Relaxed structures: H2AlBr5

In H2AlBr5, every Br atom was replaced by Cl or I. Each began in the structure of H2AlBr5, and the atoms and the lattice relaxed within its symmetry.

H2AlBr5 (P1), relaxed in HSE06+D3 (VASP):
8
Lattice="5.5972 0.1601 0.0382 2.9521 6.7052 -0.2145 2.5791 0.3667 6.6138" pbc="T T T"
Br 1.395 1.664 0.811
H 2.932 0.547 1.36
Br 7.035 6.369 1.639
Br 3.952 3.618 3.227
H 2.998 2.871 3.983
Br 6.957 1.242 4.893
Br 6.715 5.126 6.057
Al 5.585 7.042 6.355

H2AlBr5 (P1), relaxed in LDA (GPAW):
8
Lattice="5.2525 0.0701 0.0865 2.6784 6.048 -0.0726 2.4738 0.3967 6.137" pbc="T T T"
Al 2.695 5.962 -0.063
Br 1.365 1.696 0.774
H 2.62 0.627 1.341
Br 6.487 5.632 1.86
Br 3.793 3.303 3.066
H 2.751 2.454 3.691
Br 6.489 1.131 4.489
Br 6.453 4.581 5.621

H2AlBr5 (P1), relaxed in r2SCAN+D4 (VASP):
8
Lattice="5.4429 0.1331 0.0644 2.8444 6.4478 -0.1756 2.5386 0.3611 6.4155" pbc="T T T"
Br 1.387 1.668 0.79
H 2.756 0.597 1.348
Br 6.79 6.091 1.718
Br 3.918 3.494 3.142
H 2.942 2.725 3.863
Br 6.757 1.176 4.725
Br 6.612 4.88 5.864
Al 5.402 6.736 6.224

H2AlCl5 (P1), relaxed in rVV10 (our DFT code):
8
Lattice="5.143 0.105 0.0719 2.6672 5.9084 -0.1306 2.4113 0.3502 6.0023" pbc="T T T"
Cl 1.287 1.543 0.759
H 2.704 0.456 1.355
Cl 6.399 5.525 1.655
Cl 3.679 3.231 2.955
H 2.7 2.654 3.598
Cl 6.384 1.066 4.415
Cl 6.238 4.44 5.507
Al 5.134 6.203 5.813

H2AlCl5 (P1), relaxed in r2SCAN+D3(BJ) (our DFT code):
8
Lattice="5.1342 0.1389 0.0685 2.6997 6.0321 -0.1736 2.4051 0.3311 6.0556" pbc="T T T"
Cl 1.308 1.502 0.755
H 2.649 0.508 1.286
Cl 6.417 5.711 1.572
Cl 3.686 3.268 2.97
H 2.733 2.723 3.647
Cl 6.42 1.084 4.476
Cl 6.245 4.533 5.56
Al 5.144 6.282 5.846

H2AlCl5 (P1), relaxed in LDA (GPAW):
8
Lattice="4.9316 0.0658 0.0876 2.5164 5.6166 -0.0568 2.3308 0.3776 5.7591" pbc="T T T"
Cl 1.288 1.523 0.739
H 2.446 0.58 1.256
Cl 6.074 5.249 1.724
Cl 3.572 3.083 2.902
H 2.589 2.381 3.457
Cl 6.135 1.052 4.223
Cl 6.065 4.235 5.314
Al 4.856 5.881 5.704

H2AlI5 (P1), relaxed in rVV10 (our DFT code):
8
Lattice="5.8772 0.0955 0.0709 3.0183 6.7775 -0.1397 2.7404 0.4059 6.8095" pbc="T T T"
I 1.476 1.961 0.811
H 3.027 0.625 1.556
I 7.302 6.296 2.041
I 4.228 3.715 3.336
H 3.092 2.752 4.08
I 7.162 1.175 4.924
I 7.184 5.099 6.175
Al 5.797 7.144 6.642

H2AlI5 (P1), relaxed in r2SCAN+D3(BJ) (our DFT code):
8
Lattice="5.9262 0.1292 0.0654 3.0802 6.966 -0.2058 2.7589 0.369 6.881" pbc="T T T"
I 1.499 1.905 0.812
H 3.007 0.674 1.479
I 7.394 6.55 1.905
I 4.26 3.762 3.347
H 3.189 2.815 4.141
I 7.288 1.2 5.015
I 7.224 5.249 6.237
Al 5.861 7.281 6.667

H2AlI5 (P1), relaxed in LDA (GPAW):
8
Lattice="5.7069 0.0756 0.0879 2.911 6.564 -0.1115 2.6815 0.3991 6.6046" pbc="T T T"
Al 2.936 6.495 -0.085
I 1.478 1.93 0.798
H 2.856 0.71 1.461
I 7.073 6.092 2.038
I 4.119 3.565 3.273
H 2.952 2.545 3.958
I 6.998 1.16 4.784
I 7.05 4.947 5.988

H2AlI5 (P1), relaxed in r2SCAN+D4 (VASP):
8
Lattice="5.9482 0.1366 0.0627 3.0992 7.015 -0.2151 2.7663 0.3675 6.9055" pbc="T T T"
I 1.502 1.9 0.815
H 3.024 0.671 1.477
I 7.43 6.604 1.888
I 4.268 3.783 3.344
H 3.211 2.848 4.169
I 7.321 1.214 5.037
I 7.242 5.292 6.258
Al 5.888 7.33 6.681
